Trigonal SrZn2F6 from first principles

The starting structure is a calculated one from the Alexandria database (agm005711484).

Method
VASP relaxed the cell in PBEsol, with PBE PAW potentials (F, Zn, Sr_sv), a 520 eV cutoff, Gaussian smearing of 0.02 eV. That geometry also served for the hybrid HSE06 (Quantum ESPRESSO). A copy was also relaxed with LDA+U (Quantum ESPRESSO; U = 6 eV on Zn 3d with ortho-atomic projectors) and the machine-learned potential SevenNet-0.

Computing times, on virtual CPUs of a shared Intel Xeon server
Method | k-points | One run
PBEsol (VASP) | 5×5×5 | not given
LDA+U (Quantum ESPRESSO) | 5×5×5 | 1.7 min on 2 CPUs
r2SCAN (Quantum ESPRESSO) | 5×5×5 | 4.8 min on 4 CPUs
HSE06 (Quantum ESPRESSO) | 3×3×3 | 9.5 min on 16 CPUs
CAM-B3LYP (VASP) | 3×3×3 | not given
HSE06+BSE (VASP) | 5×5×4 | not given
SevenNet-0 | n/a | under 1 s on 1 CPU
One run is the wall time to compute the 9-atom cell from scratch, at fixed geometry with those k-points, plus any analysis of its bands, orbitals and charges, which differs between methods. Semilocal runs correct the energies, forces and stresses of CAM-B3LYP (VASP) for a coarse k-mesh, and a single run's time leaves them out. The time of a method with +BSE in its name includes its semilocal bands and screening, but not the run whose gap it borrows.

Structure
The crystal is trigonal (P-31m). Its primitive cell in POSCAR format:
SrZn2F6
1.0
5.3234 0 0
-2.6617 4.6102 0
0 0 5.1933
F Zn Sr
6 2 1
Direct
0.3637 0 0.2837
0.6363 0 0.7163
0 0.3637 0.2837
0 0.6363 0.7163
0.6363 0.6363 0.2837
0.3637 0.3637 0.7163
0.3333 0.6667 0.5
0.6667 0.3333 0.5
0 0 0

Sr has 6 F at 2.43 Å; Zn has 6 F at 2.04 Å.

Properties
Property | Method and value
Band gap (eV) | PBEsol gives 4.52, HSE06 gives 7.01, LDA+U gives 5.29
Formation energy (eV/atom) | PBEsol gives −2.851, SevenNet-0 gives −2.836
Volume per atom (Å³) | PBEsol gives 14.16, LDA+U gives 13.41, SevenNet-0 gives 14.77
Mean static permittivity | PBEsol gives 7.7
Bulk modulus (GPa) | PBEsol gives 74, SevenNet-0 gives 71
Harmonic-mean electron mass (m_e) | PBEsol gives 0.527

In PBEsol the gap is indirect; the valence edge is mainly F p and Zn d; the conduction edge is mainly Zn s and F s. CAM-B3LYP typically makes a semiconductor's gap 2.5 eV too wide. The hybrid CAM-B3LYP in the program VASP disagrees on the band gap, giving 10.17 eV. Excitons were added by the Bethe-Salpeter equation (HSE06+BSE, in VASP), on PBEsol bands moved rigidly to the gap of HSE06. In tests, such excitons' binding energies lay up to 35% above those of published calculations. The ions are held still. In a polar crystal their screening weakens the real binding, at times severalfold if it is well under 1 eV. The equation's k-mesh and limited bands can put its refractive index 5% off, or 10% near the absorption edge. HSE06's gap is often 1 to 3 eV too narrow in a wide-gap crystal, and about 1 eV in a thin film, which puts the excitons too low by as much, and an index up to 15% too high. In HSE06+BSE, the lowest direct exciton's binding energy is 1.78 eV, the lowest bright exciton's energy is 5.81 eV and the mean refractive index at 589 nm is 1.53. The binding energy counts from the smallest direct gap, and that exciton is dark or weak.

Stability
At 0 K, PBEsol finds no imaginary vibration at the zone centre.